Hexagonal Hf2Ta2AlC3 from first principles

The starting structure is a calculated one, made by putting other elements into a structure from the Materials Project or the Crystallography Open Database and relaxing it with the learned potential PET-OMat.

Structure relaxed by r2SCAN in our DFT code. Relaxed separately: PBEsol (our DFT code), the machine-learned potential PET-OMAD-S and the hybrid HSE06 (our DFT code).

Computing times, on virtual CPUs of a shared AMD EPYC server
Method | k-points | One run
r2SCAN (our DFT code) | 11×11×1 | 47 s on 1 CPU
r2SCAN (VASP) | 11×11×1 | not given
PBEsol (our DFT code) | 11×11×1 | 31 s on 1 CPU
r2SCAN+SOC (our DFT code) | 11×11×1 | 57 s on 2 CPUs
HSE06 (our DFT code) | 10×10×1 | 47 s on 6 CPUs
PET-OMAD-S | n/a | under 1 s on 1 CPU
One run is the wall time to compute the 16-atom cell from scratch, at fixed geometry with those k-points, plus any analysis of its bands, orbitals and charges, which differs between methods.

The formation energy's elemental references include diamond-cubic C. HSE06 tends to make a metal's bands too wide and its moments too large, so a GGA is often nearer to measurement. The density of states is a broadened average over interpolated bands, and can be 20% or more from the value at the Fermi level itself. The k-mesh alone can make changes of about 3% in the density of states, so its trend here is hardly resolved.

The crystal is hexagonal (P63/mmc). Its primitive cell in fractional coordinates:
a, b, c = 3.188, 3.188, 24.429 Å; α, β, γ = 90°, 90°, 120°
C 0 0 0
C 0 0 0.5
C 0.3333 0.6667 0.6127
C 0.6667 0.3333 0.3873
C 0.6667 0.3333 0.1127
C 0.3333 0.6667 0.8873
Al 0.3333 0.6667 0.25
Al 0.6667 0.3333 0.75
Hf 0.3333 0.6667 0.0547
Hf 0.6667 0.3333 0.9453
Hf 0.6667 0.3333 0.5547
Hf 0.3333 0.6667 0.4453
Ta 0 0 0.1607
Ta 0 0 0.8393
Ta 0 0 0.6607
Ta 0 0 0.3393

At 0 K, PBEsol finds no imaginary vibration at the zone centre.

Formation energy (eV/atom): r2SCAN gives −0.886, PBEsol gives −0.803, PET-OMAD-S gives −0.797, HSE06 gives −0.868
Bulk modulus (GPa): PBEsol gives 218, PET-OMAD-S gives 199, HSE06 gives 222
Density of states within 0.4 eV of E_F (states/eV per atom): r2SCAN gives 0.24, PBEsol gives 0.25, HSE06 gives 0.21
Shear modulus (GPa): PBEsol gives 162, PET-OMAD-S gives 136, HSE06 gives 171